Relaxed structures: NiPd

In NiPd, every Ni atom was replaced by Co or Ir. Each began in the structure of NiPd, and the atoms and the lattice relaxed within its symmetry.

CoPd (P-3m1), spin-polarized, relaxed in PBE (VASP):
{"group": "P-3m1", "cell": {"a": 2.675, "c": 12.889}, "sites": [["Co", "1b", 0, 0, 0.5], ["Co", "2d", "1/3", "2/3", 0.3502], ["Pd", "1a", 0, 0, 0], ["Pd", "2d", "1/3", "2/3", 0.8148]]}

IrPd (P-3m1), relaxed in PBE (VASP):
{"group": "P-3m1", "cell": {"a": 2.756, "c": 13.541}, "sites": [["Ir", "1b", 0, 0, 0.5], ["Ir", "2d", "1/3", "2/3", 0.3384], ["Pd", "1a", 0, 0, 0], ["Pd", "2d", "1/3", "2/3", 0.829]]}

IrPd (P-3m1), held on the lattice of NiPd, relaxed in PBE (VASP):
{"group": "P-3m1", "cell": {"a": 2.68, "c": 12.844}, "sites": [["Ir", "1b", 0, 0, 0.5], ["Ir", "2d", "1/3", "2/3", 0.3344], ["Pd", "1a", 0, 0, 0], ["Pd", "2d", "1/3", "2/3", 0.8331]]}
